Relaxed structures: BaPt4Al4

The outermost plane of Al on both faces of a (101) film of BaPt4Al4 was replaced by Zn, Ga or In. The film has 18 atoms in its cell. They relaxed, at the in-plane lattice that an earlier step gave it.

A (101) film of BaPt4Al4, about 8 Å thick (on the ordered crystal's own axes), relaxed in PBEsol:
18
Lattice="6.5895 0.0002 0 -0.807 6.5399 0 0 0 20.3025" pbc="T T F"
Al 3.448 3.958 6.65
Pt 1.593 2.401 6.931
Pt 3.763 6.397 7.446
Al 5.815 2.047 7.646
Ba 0.659 5.389 7.757
Al 3.262 1.781 8.547
Pt 4.608 3.984 8.777
Pt 0.796 1.39 9.486
Al 4.482 6.366 9.755
Al 5.336 2.433 10.548
Pt 3.24 0.868 10.817
Pt 5.211 4.814 11.526
Al 0.773 0.477 11.756
Ba 2.57 3.409 12.546
Al 4.81 0.212 12.657
Pt 6.055 2.401 12.857
Pt 1.636 6.397 13.371
Al -0.219 4.84 13.652

A (101) film of BaPt4Al4, about 8 Å thick (on the ordered crystal's own axes), with Zn for the outermost Al, relaxed in PBEsol:
18
Lattice="6.5895 0.0002 0 -0.807 6.5399 0 0 0 20.0028" pbc="T T F"
Zn 3.395 3.952 6.413
Pt 1.547 2.294 6.774
Pt 3.784 6.411 7.324
Al 5.813 2.025 7.496
Ba 0.75 5.28 7.778
Al 3.266 1.781 8.369
Pt 4.568 3.971 8.606
Pt 0.796 1.411 9.368
Al 4.502 6.35 9.624
Al 5.316 2.448 10.379
Pt 3.239 0.847 10.635
Pt 5.25 4.827 11.397
Al 0.77 0.477 11.634
Ba 2.479 3.518 12.225
Al 4.812 0.234 12.507
Pt 6.034 2.387 12.679
Pt 1.682 6.504 13.229
Zn -0.167 4.846 13.59

A (101) film of BaPt4Al4, about 8 Å thick (on the ordered crystal's own axes), with Ga for the outermost Al, relaxed in PBEsol:
18
Lattice="6.5895 0.0002 0 -0.807 6.5399 0 0 0 20.0028" pbc="T T F"
Ga 3.409 3.989 6.431
Pt 1.58 2.378 6.794
Pt 3.771 6.412 7.311
Al 5.816 2.04 7.495
Ba 0.698 5.347 7.698
Al 3.267 1.775 8.4
Pt 4.587 3.982 8.606
Pt 0.796 1.394 9.333
Al 4.483 6.354 9.619
Al 5.335 2.444 10.383
Pt 3.24 0.864 10.67
Pt 5.232 4.817 11.396
Al 0.768 0.483 11.603
Ba 2.531 3.451 12.305
Al 4.81 0.218 12.507
Pt 6.047 2.387 12.692
Pt 1.648 6.42 13.209
Ga -0.18 4.809 13.572

A (101) film of BaPt4Al4, about 8 Å thick (on the ordered crystal's own axes), with In for the outermost Al, relaxed in PBEsol:
18
Lattice="6.5895 0.0002 0 -0.807 6.5399 0 0 0 20.0028" pbc="T T F"
In 3.523 3.918 6.071
Pt 1.566 2.237 6.765
Pt 3.801 6.435 7.317
Al 5.82 2.045 7.482
Ba 0.814 5.24 7.86
Al 3.268 1.776 8.403
Pt 4.561 3.985 8.58
Pt 0.791 1.406 9.334
Al 4.492 6.338 9.633
Al 5.326 2.461 10.37
Pt 3.245 0.852 10.668
Pt 5.258 4.813 11.423
Al 0.768 0.482 11.6
Ba 2.415 3.558 12.143
Al 4.805 0.214 12.52
Pt 6.017 2.364 12.686
Pt 2.469 0.021 13.238
In -0.294 4.88 13.932
